Relaxed structures: SrCaH4

In SrCaH4, every Sr atom was replaced by Ba or Pb. Each began in the structure of SrCaH4, and the atoms and the lattice relaxed within its symmetry.

SrCaH4 (Pmn21), relaxed in PBEsol:
{"group": "Pmn2_1", "cell": {"a": 3.679, "b": 6.037, "c": 6.935}, "sites": [["Ca", "2a", 0, 0.4909, 0.6086], ["H", "2a", 0, 0.1235, 0.5727], ["H", "2a", 0, 0.2324, 0.1817], ["H", "2a", 0, 0.5872, 0.9277], ["H", "2a", 0, 0.7173, 0.3207], ["Sr", "2a", 0, 0.9881, 0.8887]]}

BaCaH4 (Pmn21), relaxed in PBEsol (doubtful):
{"group": "Pmn2_1", "cell": {"a": 3.845, "b": 6.335, "c": 7.129}, "sites": [["Ba", "2a", 0, 0.9851, 0.8896], ["Ca", "2a", 0, 0.494, 0.6054], ["H", "2a", 0, 0.1471, 0.5738], ["H", "2a", 0, 0.2454, 0.1826], ["H", "2a", 0, 0.5745, 0.9263], ["H", "2a", 0, 0.7117, 0.3223]]}

PbCaH4 (Pmn21), relaxed in PBEsol:
{"group": "Pmn2_1", "cell": {"a": 3.615, "b": 5.796, "c": 7.088}, "sites": [["Ca", "2a", 0, 0.4919, 0.623], ["H", "2a", 0, 0.1018, 0.5588], ["H", "2a", 0, 0.2321, 0.1608], ["H", "2a", 0, 0.6032, 0.9376], ["H", "2a", 0, 0.6821, 0.3122], ["Pb", "2a", 0, 0.998, 0.9075]]}

BaCaH4 (Pmn21), held on the lattice of SrCaH4, relaxed in PBEsol:
{"group": "Pmn2_1", "cell": {"a": 3.68, "b": 6.037, "c": 6.934}, "sites": [["Ba", "2a", 0, 0.9889, 0.8906], ["Ca", "2a", 0, 0.496, 0.6112], ["H", "2a", 0, 0.1454, 0.5746], ["H", "2a", 0, 0.2489, 0.1878], ["H", "2a", 0, 0.5691, 0.929], ["H", "2a", 0, 0.7021, 0.3069]]}
